Relaxed structures: SnSi4Ge5

One point defect at a time was put into SnSi4Ge5: Si-on-Ge antisite (site 4 of 5); Sn-on-Ge antisite (site 4 of 5); Ge interstitial. The perfect cell has 30 atoms. Its lattice was held, and the atoms relaxed.

SnSi4Ge5 (Cm), relaxed in LDA (GPAW):
{"group": "Cm", "cell": {"a": 13.149, "b": 3.968, "c": 9.721, "beta": 119.41}, "sites": [["Ge", "2a", 0.104, 0.5, 0.6699], ["Ge", "2a", 0.1974, 0, 0.0539], ["Ge", "2a", 0.3143, 0.5, 0.4532], ["Ge", "2a", 0.3971, 0, 0.8452], ["Ge", "2a", 0.4871, 0.5, 0.2273], ["Si", "2a", 0.2029, 0, 0.8109], ["Si", "2a", 0.2966, 0.5, 0.1967], ["Si", "2a", 0.4039, 0, 0.6033], ["Si", "2a", 0.4959, 0.5, 0.9892], ["Sn", "2a", 0.1008, 0.5, 0.4005]]}

A neutral Si-on-Ge antisite (site 4 of 5) in SnSi4Ge5 (Cm), 30-atom cell, relaxed in LDA (GPAW):
30
Lattice="-6.5744 -5.9527 -0.003 -6.5744 5.9527 -0.003 4.7775 0 -8.4659" pbc="T T T"
Ge 0.539 -1.982 -8.02
Ge -6.027 0 -8.014
Ge 0.539 1.982 -8.02
Si -5.407 -1.988 -6.807
Si 1.152 0 -6.802
Si -5.407 1.988 -6.807
Ge -3.049 -1.983 -6.535
Ge 3.515 0 -6.544
Ge -3.049 1.983 -6.535
Sn -2.379 -3.975 -5.076
Sn -2.379 3.975 -5.076
Sn -2.403 0 -5.048
Ge -6.395 -1.981 -4.632
Ge 0.161 0 -4.627
Ge -6.395 1.981 -4.632
Si -5.944 -3.968 -3.362
Si -5.907 0 -3.355
Si -5.944 3.968 -3.362
Ge -3.63 -3.962 -2.798
Si -3.632 0 -2.794
Ge -3.63 3.962 -2.798
Si -3.013 -1.955 -1.621
Si -9.572 0 -1.609
Si -3.013 1.955 -1.621
Ge -7.195 -3.972 -1.316
Ge -7.181 0 -1.318
Ge -7.195 3.972 -1.316
Si -6.582 -1.984 -0.093
Si 0 0 -0.091
Si -6.582 1.984 -0.093

A neutral Sn-on-Ge antisite (site 4 of 5) in SnSi4Ge5 (Cm), 30-atom cell, relaxed in LDA (GPAW):
30
Lattice="-6.5744 -5.9527 -0.003 -6.5744 5.9527 -0.003 4.7775 0 -8.4659" pbc="T T T"
Ge 0.551 -1.994 -7.975
Ge -6.055 0 -8.015
Ge 0.551 1.994 -7.975
Si -5.427 -1.967 -6.79
Si 1.204 0 -6.803
Si -5.427 1.967 -6.79
Ge -3.065 -1.993 -6.584
Ge -3.065 1.993 -6.584
Ge 3.548 0 -6.534
Sn -2.316 0 -5.193
Sn -2.405 -3.946 -5.083
Sn -2.405 3.946 -5.083
Ge -6.436 -1.995 -4.635
Ge 0.208 0 -4.647
Ge -6.436 1.995 -4.635
Si -5.943 -3.97 -3.367
Si -6.073 0 -3.379
Si -5.943 3.97 -3.367
Ge -3.632 -3.992 -2.794
Sn -3.622 0 -2.806
Ge -3.632 3.992 -2.794
Si -9.595 0 -1.594
Si -2.967 -2.085 -1.537
Si -2.967 2.085 -1.537
Ge -7.162 -3.957 -1.311
Ge -7.216 0 -1.294
Ge -7.162 3.957 -1.311
Si -6.552 -1.985 -0.104
Si -0.009 0 -0.095
Si -6.552 1.985 -0.104

A neutral Ge interstitial in SnSi4Ge5 (Cm), 30-atom cell, relaxed in LDA (GPAW):
31
Lattice="-6.5744 -5.9527 -0.003 -6.5744 5.9527 -0.003 4.7775 0 -8.4659" pbc="T T T"
Ge 0.502 -1.954 -8.001
Ge -6.074 0.078 -8.015
Ge 0.506 1.94 -7.927
Si -5.432 -1.952 -6.88
Si -5.489 2.042 -6.769
Si 1.134 -0.028 -6.74
Ge -3.079 -2.029 -6.58
Ge -3.133 1.917 -6.617
Ge -1.642 4.028 -6.562
Ge 3.483 0.002 -6.526
Sn -2.401 -3.985 -5.05
Sn -2.419 -0.073 -5.04
Ge -6.278 -1.886 -4.659
Ge 0.143 0.024 -4.594
Ge -6.432 2.044 -4.592
Sn -2.137 2.847 -4.18
Si -5.971 -3.909 -3.375
Si -5.967 0.07 -3.335
Si -6.009 4.02 -3.322
Ge -3.655 -3.918 -2.787
Ge -3.663 0.031 -2.738
Ge -3.778 4.053 -2.598
Si -3.035 -1.957 -1.569
Si -9.598 0.091 -1.571
Si -3.061 2.017 -1.491
Ge -7.216 -3.867 -1.342
Ge -7.224 0.038 -1.313
Ge -7.232 4.05 -1.287
Si -6.634 -5.817 -0.114
Si -6.588 -1.929 -0.1
Si -6.583 2.031 -0.128
